Relaxed structures: Ta3NbW2C3

In Ta3NbW2C3, every Nb atom was replaced by Ti, V or Zr. Each began in the structure of Ta3NbW2C3, and the atoms and the lattice relaxed within its symmetry.

Ta3NbW2C3 (P3m1), relaxed in optB86b-vdW (VASP):
{"group": "P3m1", "cell": {"a": 3.099, "c": 14.482}, "sites": [["C", "1b", "1/3", "2/3", 0.3383], ["C", "1b", "1/3", "2/3", 0.6666], ["C", "1b", "1/3", "2/3", 0.9954], ["Nb", "1a", 0, 0, 0.2517], ["Ta", "1a", 0, 0, 0.9086], ["Ta", "1c", "2/3", "1/3", 0.0818], ["Ta", "1c", "2/3", "1/3", 0.4245], ["W", "1a", 0, 0, 0.5854], ["W", "1c", "2/3", "1/3", 0.7477]]}

Ta3NbW2C3 (P3m1), relaxed in r2SCAN+rVV10 (VASP):
{"group": "P3m1", "cell": {"a": 3.097, "c": 14.466}, "sites": [["C", "1b", "1/3", "2/3", 0.34], ["C", "1b", "1/3", "2/3", 0.6666], ["C", "1b", "1/3", "2/3", 0.9946], ["Nb", "1a", 0, 0, 0.2515], ["Ta", "1a", 0, 0, 0.9079], ["Ta", "1c", "2/3", "1/3", 0.0808], ["Ta", "1c", "2/3", "1/3", 0.4254], ["W", "1a", 0, 0, 0.5859], ["W", "1c", "2/3", "1/3", 0.7473]]}

Ta3NbW2C3 (P3m1), relaxed in TM (VASP):
{"group": "P3m1", "cell": {"a": 3.089, "c": 14.471}, "sites": [["C", "1b", "1/3", "2/3", 0.3386], ["C", "1b", "1/3", "2/3", 0.6666], ["C", "1b", "1/3", "2/3", 0.9952], ["Nb", "1a", 0, 0, 0.2521], ["Ta", "1a", 0, 0, 0.909], ["Ta", "1c", "2/3", "1/3", 0.0812], ["Ta", "1c", "2/3", "1/3", 0.4242], ["W", "1a", 0, 0, 0.586], ["W", "1c", "2/3", "1/3", 0.7472]]}

Ta3NbW2C3 (P3m1), relaxed in HSE06 (our DFT code):
{"group": "P3m1", "cell": {"a": 3.088, "c": 14.451}, "sites": [["C", "1b", "1/3", "2/3", 0.3386], ["C", "1b", "1/3", "2/3", 0.6666], ["C", "1b", "1/3", "2/3", 0.9951], ["Nb", "1a", 0, 0, 0.2525], ["Ta", "1a", 0, 0, 0.909], ["Ta", "1c", "2/3", "1/3", 0.0811], ["Ta", "1c", "2/3", "1/3", 0.4242], ["W", "1a", 0, 0, 0.5864], ["W", "1c", "2/3", "1/3", 0.7467]]}

Ta3NbW2C3 (P3m1), relaxed in HISS (our DFT code):
{"group": "P3m1", "cell": {"a": 3.078, "c": 14.42}, "sites": [["C", "1b", "1/3", "2/3", 0.3388], ["C", "1b", "1/3", "2/3", 0.6666], ["C", "1b", "1/3", "2/3", 0.9949], ["Nb", "1a", 0, 0, 0.2525], ["Ta", "1a", 0, 0, 0.9089], ["Ta", "1c", "2/3", "1/3", 0.081], ["Ta", "1c", "2/3", "1/3", 0.4243], ["W", "1a", 0, 0, 0.5865], ["W", "1c", "2/3", "1/3", 0.7465]]}

Ta3NbW2C3 (P3m1), relaxed in rev-vdW-DF2 (CP2K):
{"group": "P3m1", "cell": {"a": 3.093, "c": 14.483}, "sites": [["C", "1b", "1/3", "2/3", 0.3389], ["C", "1b", "1/3", "2/3", 0.6666], ["C", "1b", "1/3", "2/3", 0.9953], ["Nb", "1a", 0, 0, 0.2517], ["Ta", "1a", 0, 0, 0.9091], ["Ta", "1c", "2/3", "1/3", 0.0812], ["Ta", "1c", "2/3", "1/3", 0.4241], ["W", "1a", 0, 0, 0.5856], ["W", "1c", "2/3", "1/3", 0.7475]]}

Ta3TiW2C3 (P3m1), relaxed in PBEsol (our DFT code):
{"group": "P3m1", "cell": {"a": 3.067, "c": 14.364}, "sites": [["C", "1b", "1/3", "2/3", 0.3351], ["C", "1b", "1/3", "2/3", 0.6662], ["C", "1b", "1/3", "2/3", 0.9973], ["Ta", "1a", 0, 0, 0.9103], ["Ta", "1c", "2/3", "1/3", 0.0842], ["Ta", "1c", "2/3", "1/3", 0.4214], ["Ti", "1a", 0, 0, 0.2527], ["W", "1a", 0, 0, 0.5851], ["W", "1c", "2/3", "1/3", 0.7477]]}

Ta3TiW2C3 (P3m1), relaxed in optB86b-vdW (VASP):
{"group": "P3m1", "cell": {"a": 3.083, "c": 14.43}, "sites": [["C", "1b", "1/3", "2/3", 0.3349], ["C", "1b", "1/3", "2/3", 0.6662], ["C", "1b", "1/3", "2/3", 0.9974], ["Ta", "1a", 0, 0, 0.9101], ["Ta", "1c", "2/3", "1/3", 0.0849], ["Ta", "1c", "2/3", "1/3", 0.4216], ["Ti", "1a", 0, 0, 0.2521], ["W", "1a", 0, 0, 0.5844], ["W", "1c", "2/3", "1/3", 0.7483]]}

Ta3TiW2C3 (P3m1), relaxed in r2SCAN+rVV10 (VASP):
{"group": "P3m1", "cell": {"a": 3.08, "c": 14.396}, "sites": [["C", "1b", "1/3", "2/3", 0.336], ["C", "1b", "1/3", "2/3", 0.6663], ["C", "1b", "1/3", "2/3", 0.9968], ["Ta", "1a", 0, 0, 0.9095], ["Ta", "1c", "2/3", "1/3", 0.0844], ["Ta", "1c", "2/3", "1/3", 0.4223], ["Ti", "1a", 0, 0, 0.2521], ["W", "1a", 0, 0, 0.5849], ["W", "1c", "2/3", "1/3", 0.7478]]}

Ta3TiW2C3 (P3m1), relaxed in HSE06 (our DFT code):
{"group": "P3m1", "cell": {"a": 3.072, "c": 14.408}, "sites": [["C", "1b", "1/3", "2/3", 0.3352], ["C", "1b", "1/3", "2/3", 0.6662], ["C", "1b", "1/3", "2/3", 0.9971], ["Ta", "1a", 0, 0, 0.9106], ["Ta", "1c", "2/3", "1/3", 0.0841], ["Ta", "1c", "2/3", "1/3", 0.4215], ["Ti", "1a", 0, 0, 0.2527], ["W", "1a", 0, 0, 0.5853], ["W", "1c", "2/3", "1/3", 0.7472]]}

Ta3TiW2C3 (P3m1), relaxed in HISS (our DFT code):
{"group": "P3m1", "cell": {"a": 3.062, "c": 14.374}, "sites": [["C", "1b", "1/3", "2/3", 0.3352], ["C", "1b", "1/3", "2/3", 0.6662], ["C", "1b", "1/3", "2/3", 0.997], ["Ta", "1a", 0, 0, 0.9107], ["Ta", "1c", "2/3", "1/3", 0.0843], ["Ta", "1c", "2/3", "1/3", 0.4215], ["Ti", "1a", 0, 0, 0.2527], ["W", "1a", 0, 0, 0.5853], ["W", "1c", "2/3", "1/3", 0.7471]]}

Ta3VW2C3 (P3m1), relaxed in PBEsol (our DFT code):
{"group": "P3m1", "cell": {"a": 3.049, "c": 14.184}, "sites": [["C", "1b", "1/3", "2/3", 0.0019], ["C", "1b", "1/3", "2/3", 0.3281], ["C", "1b", "1/3", "2/3", 0.6652], ["Ta", "1a", 0, 0, 0.9133], ["Ta", "1c", "2/3", "1/3", 0.09], ["Ta", "1c", "2/3", "1/3", 0.4171], ["V", "1a", 0, 0, 0.2539], ["W", "1a", 0, 0, 0.5823], ["W", "1c", "2/3", "1/3", 0.7481]]}

Ta3VW2C3 (P3m1), relaxed in optB86b-vdW (VASP):
{"group": "P3m1", "cell": {"a": 3.065, "c": 14.253}, "sites": [["C", "1b", "1/3", "2/3", 0.002], ["C", "1b", "1/3", "2/3", 0.3279], ["C", "1b", "1/3", "2/3", 0.6652], ["Ta", "1a", 0, 0, 0.913], ["Ta", "1c", "2/3", "1/3", 0.0906], ["Ta", "1c", "2/3", "1/3", 0.4174], ["V", "1a", 0, 0, 0.2534], ["W", "1a", 0, 0, 0.5817], ["W", "1c", "2/3", "1/3", 0.7487]]}

Ta3VW2C3 (P3m1), relaxed in r2SCAN+rVV10 (VASP):
{"group": "P3m1", "cell": {"a": 3.06, "c": 14.225}, "sites": [["C", "1b", "1/3", "2/3", 0.0015], ["C", "1b", "1/3", "2/3", 0.3287], ["C", "1b", "1/3", "2/3", 0.6652], ["Ta", "1a", 0, 0, 0.9125], ["Ta", "1c", "2/3", "1/3", 0.09], ["Ta", "1c", "2/3", "1/3", 0.4183], ["V", "1a", 0, 0, 0.2535], ["W", "1a", 0, 0, 0.582], ["W", "1c", "2/3", "1/3", 0.7484]]}

Ta3VW2C3 (P3m1), relaxed in TM (VASP):
{"group": "P3m1", "cell": {"a": 3.056, "c": 14.246}, "sites": [["C", "1b", "1/3", "2/3", 0.0017], ["C", "1b", "1/3", "2/3", 0.3285], ["C", "1b", "1/3", "2/3", 0.6651], ["Ta", "1a", 0, 0, 0.9133], ["Ta", "1c", "2/3", "1/3", 0.0898], ["Ta", "1c", "2/3", "1/3", 0.4174], ["V", "1a", 0, 0, 0.2539], ["W", "1a", 0, 0, 0.5823], ["W", "1c", "2/3", "1/3", 0.748]]}

Ta3VW2C3 (P3m1), relaxed in HSE06 (our DFT code):
{"group": "P3m1", "cell": {"a": 3.053, "c": 14.214}, "sites": [["C", "1b", "1/3", "2/3", 0.002], ["C", "1b", "1/3", "2/3", 0.3274], ["C", "1b", "1/3", "2/3", 0.6651], ["Ta", "1a", 0, 0, 0.9137], ["Ta", "1c", "2/3", "1/3", 0.0901], ["Ta", "1c", "2/3", "1/3", 0.4172], ["V", "1a", 0, 0, 0.2541], ["W", "1a", 0, 0, 0.5826], ["W", "1c", "2/3", "1/3", 0.7477]]}

Ta3VW2C3 (P3m1), relaxed in HISS (our DFT code):
{"group": "P3m1", "cell": {"a": 3.04, "c": 14.185}, "sites": [["C", "1b", "1/3", "2/3", 0.0022], ["C", "1b", "1/3", "2/3", 0.3269], ["C", "1b", "1/3", "2/3", 0.6651], ["Ta", "1a", 0, 0, 0.9139], ["Ta", "1c", "2/3", "1/3", 0.0902], ["Ta", "1c", "2/3", "1/3", 0.4175], ["V", "1a", 0, 0, 0.2541], ["W", "1a", 0, 0, 0.5826], ["W", "1c", "2/3", "1/3", 0.7475]]}

Ta3VW2C3 (P3m1), relaxed in rev-vdW-DF2 (CP2K):
{"group": "P3m1", "cell": {"a": 3.06, "c": 14.243}, "sites": [["C", "1b", "1/3", "2/3", 0.0019], ["C", "1b", "1/3", "2/3", 0.3283], ["C", "1b", "1/3", "2/3", 0.6653], ["Ta", "1a", 0, 0, 0.9134], ["Ta", "1c", "2/3", "1/3", 0.0901], ["Ta", "1c", "2/3", "1/3", 0.4171], ["V", "1a", 0, 0, 0.2535], ["W", "1a", 0, 0, 0.582], ["W", "1c", "2/3", "1/3", 0.7485]]}

Ta3ZrW2C3 (P3m1), relaxed in PBEsol (our DFT code):
{"group": "P3m1", "cell": {"a": 3.105, "c": 14.616}, "sites": [["C", "1b", "1/3", "2/3", 0.3464], ["C", "1b", "1/3", "2/3", 0.6677], ["C", "1b", "1/3", "2/3", 0.9901], ["Ta", "1a", 0, 0, 0.9056], ["Ta", "1c", "2/3", "1/3", 0.0745], ["Ta", "1c", "2/3", "1/3", 0.4286], ["W", "1a", 0, 0, 0.5892], ["W", "1c", "2/3", "1/3", 0.7466], ["Zr", "1a", 0, 0, 0.2513]]}

Ta3ZrW2C3 (P3m1), relaxed in optB86b-vdW (VASP):
{"group": "P3m1", "cell": {"a": 3.122, "c": 14.676}, "sites": [["C", "1b", "1/3", "2/3", 0.3464], ["C", "1b", "1/3", "2/3", 0.6677], ["C", "1b", "1/3", "2/3", 0.9902], ["Ta", "1a", 0, 0, 0.9053], ["Ta", "1c", "2/3", "1/3", 0.0752], ["Ta", "1c", "2/3", "1/3", 0.4288], ["W", "1a", 0, 0, 0.5886], ["W", "1c", "2/3", "1/3", 0.7471], ["Zr", "1a", 0, 0, 0.2506]]}

Ta3ZrW2C3 (P3m1), relaxed in r2SCAN+rVV10 (VASP):
{"group": "P3m1", "cell": {"a": 3.12, "c": 14.647}, "sites": [["C", "1b", "1/3", "2/3", 0.3474], ["C", "1b", "1/3", "2/3", 0.6677], ["C", "1b", "1/3", "2/3", 0.9896], ["Ta", "1a", 0, 0, 0.9048], ["Ta", "1c", "2/3", "1/3", 0.0748], ["Ta", "1c", "2/3", "1/3", 0.4293], ["W", "1a", 0, 0, 0.589], ["W", "1c", "2/3", "1/3", 0.7467], ["Zr", "1a", 0, 0, 0.2506]]}

Ta3ZrW2C3 (P3m1), relaxed in HSE06 (our DFT code):
{"group": "P3m1", "cell": {"a": 3.116, "c": 14.642}, "sites": [["C", "1b", "1/3", "2/3", 0.347], ["C", "1b", "1/3", "2/3", 0.6677], ["C", "1b", "1/3", "2/3", 0.9897], ["Ta", "1a", 0, 0, 0.9056], ["Ta", "1c", "2/3", "1/3", 0.0746], ["Ta", "1c", "2/3", "1/3", 0.4287], ["W", "1a", 0, 0, 0.5894], ["W", "1c", "2/3", "1/3", 0.7462], ["Zr", "1a", 0, 0, 0.2512]]}

Ta3ZrW2C3 (P3m1), relaxed in HISS (our DFT code):
{"group": "P3m1", "cell": {"a": 3.107, "c": 14.612}, "sites": [["C", "1b", "1/3", "2/3", 0.3473], ["C", "1b", "1/3", "2/3", 0.6678], ["C", "1b", "1/3", "2/3", 0.9894], ["Ta", "1a", 0, 0, 0.9056], ["Ta", "1c", "2/3", "1/3", 0.0746], ["Ta", "1c", "2/3", "1/3", 0.4287], ["W", "1a", 0, 0, 0.5895], ["W", "1c", "2/3", "1/3", 0.746], ["Zr", "1a", 0, 0, 0.2511]]}
